Computed properties of VAlSe3 (R32)

VAlSe3 was built from VAlO3 (R32; itself made from Al2O3 by substitution) by replacing O by Se.

How was it computed?
Quantum ESPRESSO relaxed the cell in PBEsol, with GBRV 1.5 ultrasoft PBEsol pseudopotentials, cutoffs of 40 Ry for the orbitals and 320 Ry for the density, and Gaussian smearing of 0.1 eV. That geometry also served for LAK (VASP). A copy was also relaxed with PBEsol+U (VASP; U = 3.1 eV on V d).

Computing times, on virtual CPUs of a shared server
Method | k-points | One run
PBEsol (Quantum ESPRESSO) | 7×7×7 | 2.5 min on 8 CPUs
PBEsol+U (VASP) | 7×7×7 | not given
LAK (VASP) | 7×7×7 | not given
One run is the wall time to compute the 10-atom cell from scratch, at fixed geometry with those k-points, plus any analysis of its bands, orbitals and charges, which differs between methods.

The density of states is a broadened average over interpolated bands, and can be 20% or more from the value at the Fermi level itself. Bulk VAlSe3 was computed with parallel spins. At its relaxed geometry under PBEsol, one antiparallel start ends about 90 meV per magnetic atom higher, and no other order was tried.

Where are the atoms?
The crystal is trigonal, R32 (No. 155, hexagonal axes), with a = 6.365 Å, c = 16.944 Å. Its sites are Se 9d (0, 0.6811, 0), 9e (0, 0.3159, 1/2); Al 6c (0, 0, 0.0930); V 6c (0, 0, 0.4103).

What does the calculation predict?
Method | Formation energy (eV/atom) | Spin moment per atom (μB) | Volume per atom (Å³) | Density of states at E_F (states/eV per atom)
PBEsol | −0.699 | 0.40 | 19.81 | 0.55
PBEsol+U | n/a | 0.40 | 20.48 | 0.06
LAK | n/a | 0.40 | n/a | 0.31

It has no band gap in PBEsol, and the states at the Fermi level are mainly V d.